Relaxed structures: In5GaSe6

Biaxial strain was applied to a sheet of In5GaSe6 in its plane. Positive strain is tensile. Only the atoms relaxed in the strained cells.

A sheet of In5GaSe6, relaxed in PBE (GPAW):
12
Lattice="6.976 -0.001 0 -3.4871 6.0419 0 0 0 18.2715" pbc="T T F"
Se 2.205 0.001 6.492
Se -1.101 1.91 6.492
Se 2.387 4.134 6.492
Ga 0.001 0.001 7.695
In 3.489 2.015 7.726
In 0.001 4.029 7.726
In 0.001 0.001 10.369
In 3.489 2.015 10.528
In 0.001 4.029 10.528
Se 2.279 0.001 11.774
Se -1.138 1.975 11.774
Se 2.35 4.069 11.774

A sheet of In5GaSe6, relaxed in LDA (CP2K):
12
Lattice="6.792 -0.001 0 -3.3951 5.8825 0 0 0 18.2715" pbc="T T F"
Se 2.143 0.001 6.526
Se -1.07 1.857 6.526
Se 2.326 4.028 6.526
Ga 0.001 0.001 7.719
In 3.397 1.961 7.764
In 0.001 3.923 7.764
In 0.001 0.001 10.324
In 3.397 1.961 10.497
In 0.001 3.923 10.497
Se 2.211 0.001 11.742
Se -1.104 1.916 11.742
Se 2.292 3.969 11.742

A sheet of In5GaSe6, +1.2% biaxial strain in its plane, relaxed in PBE (GPAW):
12
Lattice="7.0597 -0.001 0 -3.529 6.1144 0 0 0 18.2715" pbc="T T F"
Se 2.228 0.001 6.516
Se -1.112 1.93 6.516
Se 2.418 4.186 6.516
Ga 0.001 0.001 7.702
In 3.531 2.039 7.721
In 0.001 4.077 7.721
In 0.001 0.001 10.377
In 3.531 2.039 10.526
In 0.001 4.077 10.526
Se 2.311 0.001 11.749
Se -1.154 2.002 11.749
Se 2.376 4.114 11.749

A sheet of In5GaSe6, +1.2% biaxial strain in its plane, relaxed in LDA (CP2K):
12
Lattice="6.8747 -0.001 0 -3.4365 5.9541 0 0 0 18.2715" pbc="T T F"
Se 2.165 0.001 6.55
Se -1.081 1.876 6.55
Se 2.357 4.08 6.55
Ga 0.001 0.001 7.728
In 3.438 1.985 7.758
In 0.001 3.97 7.758
In 0.001 0.001 10.334
In 3.438 1.985 10.494
In 0.001 3.97 10.494
Se 2.244 0.001 11.718
Se -1.12 1.944 11.718
Se 2.317 4.012 11.718

A sheet of In5GaSe6, +2.4% biaxial strain in its plane, relaxed in PBE (GPAW):
12
Lattice="7.1434 -0.001 0 -3.5708 6.1869 0 0 0 18.2715" pbc="T T F"
Se 2.251 0.001 6.54
Se -1.124 1.95 6.54
Se 2.448 4.239 6.54
Ga 0.001 0.001 7.708
In 3.573 2.063 7.716
In 0.001 4.126 7.716
In 0.001 0.001 10.385
In 3.573 2.063 10.525
In 0.001 4.126 10.525
Se 2.343 0.001 11.725
Se -1.17 2.03 11.725
Se 2.402 4.159 11.725

A sheet of In5GaSe6, +2.4% biaxial strain in its plane, relaxed in LDA (CP2K):
12
Lattice="6.9562 -0.001 0 -3.4772 6.0247 0 0 0 18.2715" pbc="T T F"
Se 2.187 0.001 6.574
Se -1.092 1.895 6.574
Se 2.386 4.132 6.574
Ga 0.001 0.001 7.735
In 3.479 2.009 7.752
In 0.001 4.017 7.752
In 0.001 0.001 10.343
In 3.479 2.009 10.493
In 0.001 4.017 10.493
Se 2.275 0.001 11.693
Se -1.136 1.971 11.693
Se 2.342 4.055 11.693

A sheet of In5GaSe6, +4.8% biaxial strain in its plane, relaxed in PBE (GPAW):
12
Lattice="7.3108 -0.0011 0 -3.6545 6.3319 0 0 0 18.2715" pbc="T T F"
Se 2.298 0.001 6.589
Se -1.148 1.991 6.589
Se 2.508 4.343 6.589
Ga 0.001 0.001 7.717
In 3.656 2.111 7.707
In 0.001 4.222 7.707
In 0.001 0.001 10.397
In 3.656 2.111 10.525
In 0.001 4.222 10.525
Se 2.405 0.001 11.675
Se -1.201 2.083 11.675
Se 2.455 4.25 11.675

A sheet of In5GaSe6, +4.8% biaxial strain in its plane, relaxed in LDA (CP2K):
12
Lattice="7.1192 -0.001 0 -3.5587 6.1659 0 0 0 18.2715" pbc="T T F"
Se 2.232 0.001 6.624
Se -1.115 1.934 6.624
Se 2.445 4.234 6.624
Ga 0.001 0.001 7.747
In 3.561 2.056 7.743
In 0.001 4.112 7.743
In 0.001 0.001 10.357
In 3.561 2.056 10.49
In 0.001 4.112 10.49
Se 2.337 0.001 11.643
Se -1.167 2.025 11.643
Se 2.393 4.143 11.643
